Relaxed structures: In2AlAsSb2

In In2AlAsSb2, a fraction x of the Al atoms was replaced by Ga. Every composition used one cell of 12 atoms with 2 of these sites, and the atoms and the lattice relaxed.

In2AlAsSb2 (Cm), relaxed in PBEsol (VASP):
{"group": "Cm", "cell": {"a": 7.628, "b": 13.282, "c": 4.4, "beta": 125.2}, "sites": [["Al", "2a", 0.0221, 0, 0.022], ["As", "2a", 0.2252, 0, 0.725], ["In", "4b", 0.488, 0.1564, 0.9882], ["Sb", "4b", 0.2633, 0.3406, 0.7633]]}

In2GaAsSb2 (Cm), relaxed in PBEsol (VASP):
{"group": "Cm", "cell": {"a": 7.633, "b": 13.27, "c": 4.393, "beta": 125.11}, "sites": [["As", "2a", 0.2258, 0, 0.7256], ["Ga", "2a", 0.0186, 0, 0.0187], ["In", "4b", 0.4885, 0.1559, 0.9886], ["Sb", "4b", 0.2643, 0.3406, 0.7642]]}
